Relaxed structures: Cd4Zn2Se5Te

In Cd4Zn2Se5Te, a fraction x of the Zn atoms was replaced by Mg. Every composition used one cell of 12 atoms with 2 of these sites, and the atoms and the lattice relaxed.

Cd4Zn2Se5Te (Cm), relaxed in BLYP+D3(BJ) (SIESTA):
{"group": "Cm", "cell": {"a": 15.863, "b": 4.269, "c": 10.225, "beta": 105.75}, "sites": [["Cd", "2a", 0.0614, 0, 0.6138], ["Cd", "2a", 0.1113, 0, 0.2281], ["Cd", "2a", 0.2262, 0.5, 0.9483], ["Cd", "2a", 0.442, 0, 0.8853], ["Se", "2a", 0.008, 0.5, 0.1547], ["Se", "2a", 0.0715, 0.5, 0.7694], ["Se", "2a", 0.1901, 0, 0.4942], ["Se", "2a", 0.2399, 0, 0.1048], ["Se", "2a", 0.3423, 0.5, 0.8046], ["Te", "2a", 0.3971, 0.5, 0.4223], ["Zn", "2a", 0.2746, 0.5, 0.5559], ["Zn", "2a", 0.3873, 0, 0.2669]]}

Cd4MgZnSe5Te (Cm), relaxed in PBEsol (our DFT code):
{"group": "Cm", "cell": {"a": 15.884, "b": 4.273, "c": 10.211, "beta": 105.72}, "sites": [["Cd", "2a", 0.0611, 0, 0.6139], ["Cd", "2a", 0.1147, 0, 0.2301], ["Cd", "2a", 0.2224, 0.5, 0.9439], ["Cd", "2a", 0.442, 0, 0.8834], ["Mg", "2a", 0.3884, 0, 0.2628], ["Se", "2a", 0.0149, 0.5, 0.1508], ["Se", "2a", 0.07, 0.5, 0.7661], ["Se", "2a", 0.1899, 0, 0.4966], ["Se", "2a", 0.2364, 0, 0.0969], ["Se", "2a", 0.3424, 0.5, 0.8084], ["Te", "2a", 0.3959, 0.5, 0.4331], ["Zn", "2a", 0.2736, 0.5, 0.5621]]}

Cd4MgZnSe5Te (Cm), relaxed in r2SCAN (our DFT code):
{"group": "Cm", "cell": {"a": 15.993, "b": 4.306, "c": 10.288, "beta": 105.63}, "sites": [["Cd", "2a", 0.0613, 0, 0.6144], ["Cd", "2a", 0.1144, 0, 0.2299], ["Cd", "2a", 0.2225, 0.5, 0.9441], ["Cd", "2a", 0.4416, 0, 0.8837], ["Mg", "2a", 0.388, 0, 0.2632], ["Se", "2a", 0.0139, 0.5, 0.1516], ["Se", "2a", 0.0701, 0.5, 0.7668], ["Se", "2a", 0.1902, 0, 0.4966], ["Se", "2a", 0.2372, 0, 0.0976], ["Se", "2a", 0.3422, 0.5, 0.8073], ["Te", "2a", 0.3963, 0.5, 0.4319], ["Zn", "2a", 0.2741, 0.5, 0.5613]]}

Cd4MgZnSe5Te (Cm), relaxed in BLYP+D3(BJ) (SIESTA):
{"group": "Cm", "cell": {"a": 15.988, "b": 4.298, "c": 10.26, "beta": 105.81}, "sites": [["Cd", "2a", 0.0608, 0, 0.6132], ["Cd", "2a", 0.1141, 0, 0.2297], ["Cd", "2a", 0.2232, 0.5, 0.945], ["Cd", "2a", 0.4422, 0, 0.8839], ["Mg", "2a", 0.3884, 0, 0.2634], ["Se", "2a", 0.0131, 0.5, 0.1526], ["Se", "2a", 0.0702, 0.5, 0.7668], ["Se", "2a", 0.19, 0, 0.4966], ["Se", "2a", 0.2377, 0, 0.0997], ["Se", "2a", 0.3425, 0.5, 0.8083], ["Te", "2a", 0.3958, 0.5, 0.4289], ["Zn", "2a", 0.2739, 0.5, 0.5602]]}

Cd4Mg2Se5Te (Cm), relaxed in PBEsol (our DFT code):
{"group": "Cm", "cell": {"a": 15.941, "b": 4.335, "c": 10.282, "beta": 105.55}, "sites": [["Cd", "2a", 0.0576, 0, 0.6148], ["Cd", "2a", 0.1137, 0, 0.2258], ["Cd", "2a", 0.2232, 0.5, 0.9466], ["Cd", "2a", 0.4451, 0, 0.8867], ["Mg", "2a", 0.2698, 0.5, 0.5648], ["Mg", "2a", 0.3897, 0, 0.2603], ["Se", "2a", 0.0171, 0.5, 0.1507], ["Se", "2a", 0.0716, 0.5, 0.7658], ["Se", "2a", 0.1824, 0, 0.4908], ["Se", "2a", 0.2369, 0, 0.0961], ["Se", "2a", 0.3475, 0.5, 0.8196], ["Te", "2a", 0.3972, 0.5, 0.4263]]}

Cd4Mg2Se5Te (Cm), relaxed in r2SCAN (our DFT code):
{"group": "Cm", "cell": {"a": 16.048, "b": 4.364, "c": 10.356, "beta": 105.52}, "sites": [["Cd", "2a", 0.058, 0, 0.6152], ["Cd", "2a", 0.1135, 0, 0.2262], ["Cd", "2a", 0.2232, 0.5, 0.9467], ["Cd", "2a", 0.4443, 0, 0.8868], ["Mg", "2a", 0.2704, 0.5, 0.5633], ["Mg", "2a", 0.3895, 0, 0.2609], ["Se", "2a", 0.0159, 0.5, 0.1513], ["Se", "2a", 0.0714, 0.5, 0.7666], ["Se", "2a", 0.1836, 0, 0.4917], ["Se", "2a", 0.2377, 0, 0.0971], ["Se", "2a", 0.3465, 0.5, 0.8171], ["Te", "2a", 0.3976, 0.5, 0.4256]]}

Cd4Mg2Se5Te (Cm), relaxed in BLYP+D3(BJ) (SIESTA):
{"group": "Cm", "cell": {"a": 15.988, "b": 4.348, "c": 10.313, "beta": 105.75}, "sites": [["Cd", "2a", 0.0573, 0, 0.6133], ["Cd", "2a", 0.1144, 0, 0.2269], ["Cd", "2a", 0.2237, 0.5, 0.9463], ["Cd", "2a", 0.4443, 0, 0.8874], ["Mg", "2a", 0.2705, 0.5, 0.5626], ["Mg", "2a", 0.3899, 0, 0.2622], ["Se", "2a", 0.0154, 0.5, 0.1533], ["Se", "2a", 0.0708, 0.5, 0.7659], ["Se", "2a", 0.1852, 0, 0.4936], ["Se", "2a", 0.2386, 0, 0.0981], ["Se", "2a", 0.3461, 0.5, 0.8151], ["Te", "2a", 0.3954, 0.5, 0.4235]]}
